Relaxed structures: NaZnP

In NaZnP, every Zn atom was replaced by Mn, Sn or Hg. Each began in the structure of NaZnP, and the atoms and the lattice relaxed within its symmetry.

NaMnP (P4/nmm), spin-polarized, relaxed in PBEsol:
{"group": "P4/nmm", "origin": 2, "cell": {"a": 3.707, "c": 7.024}, "sites": [["Mn", "2a", 0.25, 0.75, 0], ["Na", "2c", 0.25, 0.25, 0.6452], ["P", "2c", 0.25, 0.25, 0.1862]]}

NaSnP (P4/nmm), held on the lattice of NaZnP, relaxed in PBEsol:
{"group": "P4/nmm", "origin": 2, "cell": {"a": 4.006, "c": 6.856}, "sites": [["Na", "2c", 0.25, 0.25, 0.6562], ["P", "2c", 0.25, 0.25, 0.2929], ["Sn", "2a", 0.25, 0.75, 0]]}
